Relaxed structures: InGa2As3

Films of InGa2As3 with (100) faces were cut to different thicknesses. Each has the bulk's composition, and bare surfaces. Indices refer to the conventional cell of the ordered crystal (Imm2). On the cubic axes of the simpler crystal in which Ga and In aren't told apart, (100) is of the type {110}. The in-plane lattice was held at the bulk's, and all atoms relaxed.

InGa2As3 (Imm2), relaxed in PBEsol (GPAW):
{"group": "Imm2", "cell": {"a": 4.112, "b": 12.333, "c": 5.821}, "sites": [["As", "2a", 0, 0, 0.774], ["As", "4d", 0, 0.3261, 0.7384], ["Ga", "4d", 0, 0.1688, 0.9998], ["In", "2b", 0, 0.5, 0.9995]]}

The (100) surface of InGa2As3 (Imm2), 4.1 Å film, relaxed in PBEsol (GPAW):
12
Lattice="12.3334 0 0 0 5.821 0 0 0 15.0488" pbc="T T F"
As 2.173 4.209 6.223
As 10.16 4.209 6.223
As 6.167 4.014 6.255
In 0 3.151 7.222
Ga 4.112 3.123 7.253
Ga 8.222 3.123 7.253
Ga 2.055 0.213 7.796
In 6.167 0.24 7.827
Ga 10.278 0.213 7.796
As 0 1.103 8.794
As 3.994 1.298 8.826
As 8.34 1.298 8.826

The (100) surface of InGa2As3 (Imm2), 6.1 Å film, relaxed in PBEsol (GPAW):
18
Lattice="12.3334 0 0 0 5.821 0 0 0 17.0976" pbc="T T F"
As 6.167 4.26 6.185
As 2.183 4.469 6.284
As 10.15 4.469 6.284
In 0 3.13 6.831
Ga 4.131 3.129 6.905
Ga 8.202 3.129 6.905
As 0 1.121 8.549
As 4.032 1.291 8.549
As 8.301 1.291 8.549
Ga 2.072 5.539 8.549
In 6.167 5.535 8.549
Ga 10.261 5.539 8.549
Ga 4.131 3.129 10.192
Ga 8.202 3.129 10.192
In 0 3.13 10.266
As 2.183 4.469 10.814
As 10.15 4.469 10.814
As 6.167 4.26 10.913

The (100) surface of InGa2As3 (Imm2), 8.2 Å film, relaxed in PBEsol (GPAW):
24
Lattice="12.3334 0 0 0 5.821 0 0 0 19.1465" pbc="T T F"
As 6.167 4.239 6.171
As 2.192 4.466 6.249
As 10.141 4.466 6.249
In 0 3.21 6.941
Ga 4.128 3.186 7.016
Ga 8.205 3.186 7.016
Ga 2.081 5.664 8.41
In 6.167 5.654 8.409
Ga 10.253 5.664 8.41
As 0 1.182 8.564
As 4.029 1.369 8.64
As 8.304 1.369 8.64
As 2.138 4.28 10.506
As 10.196 4.28 10.506
As 6.167 4.093 10.582
In 0 2.743 10.738
Ga 4.086 2.754 10.736
Ga 8.247 2.754 10.736
Ga 2.039 0.276 12.131
Ga 10.295 0.276 12.131
In 6.167 0.3 12.205
As 3.975 1.556 12.897
As 8.359 1.556 12.897
As 0 1.329 12.976

The (100) surface of InGa2As3 (Imm2), 10.2 Å film, relaxed in PBEsol (GPAW):
30
Lattice="12.3334 0 0 0 5.821 0 0 0 21.1953" pbc="T T F"
As 6.167 4.283 6.156
As 2.186 4.52 6.293
As 10.148 4.52 6.293
In 0 3.235 6.92
Ga 4.131 3.222 6.979
Ga 8.202 3.222 6.979
In 6.167 5.674 8.419
As 0 1.179 8.505
Ga 2.088 5.669 8.49
Ga 10.246 5.669 8.49
As 4.032 1.382 8.573
As 8.302 1.382 8.573
In 0 2.781 10.598
Ga 4.111 2.808 10.598
Ga 8.222 2.808 10.598
As 6.167 4.172 10.598
As 2.148 4.331 10.598
As 10.185 4.331 10.598
As 4.032 1.382 12.622
As 8.302 1.382 12.622
As 0 1.179 12.69
Ga 2.088 5.669 12.706
Ga 10.246 5.669 12.706
In 6.167 5.674 12.776
Ga 4.131 3.222 14.217
Ga 8.202 3.222 14.217
In 0 3.235 14.275
As 2.186 4.52 14.902
As 10.148 4.52 14.902
As 6.167 4.283 15.04
